Hg3SSeBr2 (C2)

The starting structure is that of Hg3S2Cl2 (I2_13), with half of the S replaced by Se and Cl replaced by Br in one ordered arrangement.

Method
Quantum ESPRESSO relaxed the cell in PBE, with GBRV 1.5 ultrasoft PBE pseudopotentials, cutoffs of 40 Ry for the orbitals and 320 Ry for the density, and Gaussian smearing of 0.02 eV. A copy was also relaxed with the machine-learned potential MACE-MPA-0.

Computing times, on virtual CPUs of a shared server
Method | k-points | One run
PBE (Quantum ESPRESSO) | 4×4×4 | 3.1 min on 8 CPUs
r2SCAN (GPAW) | 4×4×4 | not given
MACE-MPA-0 | n/a | under 1 s on 1 CPU
One run is the wall time to compute the 14-atom cell from scratch, at fixed geometry with those k-points, plus any analysis of its bands, orbitals and charges, which differs between methods.

The formation energy's elemental references include the Br2 molecule and the S8 molecule.

Structure
The crystal is monoclinic (C2). Its primitive cell in POSCAR format:
Hg3SSeBr2
1.0
6.7295 -4.7799 0.0004
6.7295 4.7799 0.0004
-6.7291 0 6.7888
S Se Br Hg
2 2 4 6
Direct
0.4959 0.5152 0.2578
0.4848 0.5041 0.7422
0.0207 0.0046 0.2481
0.9954 0.9793 0.7519
0.5041 0.0099 0.2539
0.9901 0.4959 0.7461
0.998 0.5028 0.2492
0.4972 0.002 0.7508
0.0635 0.9365 0.5
0.7431 0.7536 0.9515
0.6973 0.2078 0.6881
0.2464 0.2569 0.0485
0.7922 0.3027 0.3119
0.4713 0.5287 0

Properties
Formation energy (eV/atom): PBE gives −0.388, MACE-MPA-0 gives −0.423
Bulk modulus (GPa): MACE-MPA-0 gives 25

Stability
At 0 K, MACE-MPA-0 finds no imaginary vibration in a supercell of 56 atoms.